Relaxed structures: NaLiTa2O6

In NaLiTa2O6, every Na atom was replaced by K or Ag. Each began in the structure of NaLiTa2O6, and the atoms and the lattice relaxed within its symmetry.

AgLiTa2O6 (R3), held on the lattice of NaLiTa2O6, relaxed in PBEsol (VASP):
{"group": "R3", "cell": {"a": 5.345, "c": 13.739}, "sites": [["Ag", "3a", 0, 0, 0.745], ["Li", "3a", 0, 0, 0.2829], ["O", "9b", 0.0567, 0.7218, 0.5721], ["O", "9b", 0.0967, 0.3429, 0.069], ["Ta", "3a", 0, 0, 0.4993], ["Ta", "3a", 0, 0, 0.9932]]}
